Relaxed structures: ScNbSi

In ScNbSi, a fraction x of the Nb atoms was replaced by V. Every composition used one cell of 12 atoms with 4 of these sites, and the atoms and the lattice relaxed.

ScNbSi (P4/nmm), relaxed in optB88-vdW (VASP):
{"group": "P4/nmm", "origin": 2, "cell": {"a": 3.891, "c": 7.353}, "sites": [["Nb", "2a", 0.25, 0.75, 0], ["Sc", "2c", 0.25, 0.25, 0.354], ["Si", "2c", 0.25, 0.25, 0.7375]]}

ScNbSi (P4/nmm), relaxed in r2SCAN+D3(BJ) (our DFT code):
{"group": "P4/nmm", "origin": 2, "cell": {"a": 3.873, "c": 7.308}, "sites": [["Nb", "2a", 0.25, 0.75, 0], ["Sc", "2c", 0.25, 0.25, 0.354], ["Si", "2c", 0.25, 0.25, 0.7394]]}

ScNbSi (P4/nmm), relaxed in HSE06 (our DFT code):
{"group": "P4/nmm", "origin": 2, "cell": {"a": 3.893, "c": 7.313}, "sites": [["Nb", "2a", 0.25, 0.75, 0], ["Sc", "2c", 0.25, 0.25, 0.6473], ["Si", "2c", 0.25, 0.25, 0.2583]]}

ScNbSi (P4/nmm), relaxed in HSE03 (our DFT code):
{"group": "P4/nmm", "origin": 2, "cell": {"a": 3.894, "c": 7.319}, "sites": [["Nb", "2a", 0.25, 0.75, 0], ["Sc", "2c", 0.25, 0.25, 0.3529], ["Si", "2c", 0.25, 0.25, 0.7417]]}

Sc4Nb3VSi4 (I-42m), relaxed in PBEsol (our DFT code):
{"group": "I-42m", "cell": {"a": 5.387, "c": 14.538}, "sites": [["Nb", "2b", 0, 0, 0.5], ["Nb", "4c", 0, 0.5, 0], ["Sc", "8i", 0.2464, 0.2464, 0.3229], ["Si", "8i", 0.2426, 0.2426, 0.1286], ["V", "2a", 0, 0, 0]]}

Sc2NbVSi2 (P-4m2), spin-polarized, relaxed in r2SCAN (our DFT code):
{"group": "P-4m2", "cell": {"a": 3.803, "c": 7.298}, "sites": [["Nb", "1b", 0.5, 0.5, 0], ["Sc", "2g", 0, 0.5, 0.353], ["Si", "2g", 0, 0.5, 0.7487], ["V", "1a", 0, 0, 0]]}

Sc2NbVSi2 (P-4m2), spin-polarized, relaxed in PBEsol (our DFT code):
{"group": "P-4m2", "cell": {"a": 3.767, "c": 7.225}, "sites": [["Nb", "1b", 0.5, 0.5, 0], ["Sc", "2g", 0, 0.5, 0.353], ["Si", "2g", 0, 0.5, 0.7461], ["V", "1a", 0, 0, 0]]}

Sc2NbVSi2 (P-4m2), spin-polarized, relaxed in optB88-vdW (VASP) (doubtful):
{"group": "P-4m2", "cell": {"a": 3.806, "c": 7.262}, "sites": [["Nb", "1b", 0.5, 0.5, 0], ["Sc", "2g", 0, 0.5, 0.3524], ["Si", "2g", 0, 0.5, 0.7439], ["V", "1a", 0, 0, 0]]}

Sc2NbVSi2 (P-4m2), spin-polarized, relaxed in r2SCAN+D3(BJ) (our DFT code):
{"group": "P-4m2", "cell": {"a": 3.779, "c": 7.256}, "sites": [["Nb", "1b", 0.5, 0.5, 0], ["Sc", "2g", 0, 0.5, 0.3537], ["Si", "2g", 0, 0.5, 0.7477], ["V", "1a", 0, 0, 0]]}

Sc2NbVSi2 (P-4m2), spin-polarized, relaxed in HSE06 (our DFT code) (doubtful):
{"group": "P-4m2", "cell": {"a": 3.82, "c": 7.251}, "sites": [["Nb", "1b", 0.5, 0.5, 0], ["Sc", "2g", 0, 0.5, 0.3528], ["Si", "2g", 0, 0.5, 0.7467], ["V", "1a", 0, 0, 0]]}

Sc2NbVSi2 (P-4m2), spin-polarized, relaxed in HSE03 (our DFT code) (doubtful):
{"group": "P-4m2", "cell": {"a": 3.821, "c": 7.252}, "sites": [["Nb", "1b", 0.5, 0.5, 0], ["Sc", "2g", 0, 0.5, 0.3527], ["Si", "2g", 0, 0.5, 0.7467], ["V", "1a", 0, 0, 0]]}

Sc4NbV3Si4 (I-42m), spin-polarized, relaxed in PBEsol (our DFT code):
{"group": "I-42m", "cell": {"a": 5.272, "c": 14.341}, "sites": [["Nb", "2b", 0, 0, 0.5], ["Sc", "8i", 0.2464, 0.2464, 0.6763], ["Si", "8i", 0.2422, 0.2422, 0.8756], ["V", "2a", 0, 0, 0], ["V", "4c", 0, 0.5, 0]]}

ScVSi (P4/nmm), spin-polarized, relaxed in r2SCAN (our DFT code):
{"group": "P4/nmm", "origin": 2, "cell": {"a": 3.721, "c": 7.18}, "sites": [["Sc", "2c", 0.25, 0.25, 0.6493], ["Si", "2c", 0.25, 0.25, 0.2413], ["V", "2a", 0.25, 0.75, 0]]}

ScVSi (P4/nmm), spin-polarized, relaxed in PBEsol (our DFT code):
{"group": "P4/nmm", "origin": 2, "cell": {"a": 3.691, "c": 7.105}, "sites": [["Sc", "2c", 0.25, 0.25, 0.6491], ["Si", "2c", 0.25, 0.25, 0.2441], ["V", "2a", 0.25, 0.75, 0]]}

ScVSi (P4/nmm), spin-polarized, relaxed in optB88-vdW (VASP):
{"group": "P4/nmm", "origin": 2, "cell": {"a": 3.727, "c": 7.148}, "sites": [["Sc", "2c", 0.25, 0.25, 0.6493], ["Si", "2c", 0.25, 0.25, 0.2454], ["V", "2a", 0.25, 0.75, 0]]}

ScVSi (P4/nmm), spin-polarized, relaxed in r2SCAN+D3(BJ) (our DFT code):
{"group": "P4/nmm", "origin": 2, "cell": {"a": 3.696, "c": 7.137}, "sites": [["Sc", "2c", 0.25, 0.25, 0.6484], ["Si", "2c", 0.25, 0.25, 0.2424], ["V", "2a", 0.25, 0.75, 0]]}

ScVSi (P4/nmm), spin-polarized, relaxed in HSE06 (our DFT code):
{"group": "P4/nmm", "origin": 2, "cell": {"a": 3.709, "c": 7.163}, "sites": [["Sc", "2c", 0.25, 0.25, 0.6497], ["Si", "2c", 0.25, 0.25, 0.2402], ["V", "2a", 0.25, 0.75, 0]]}
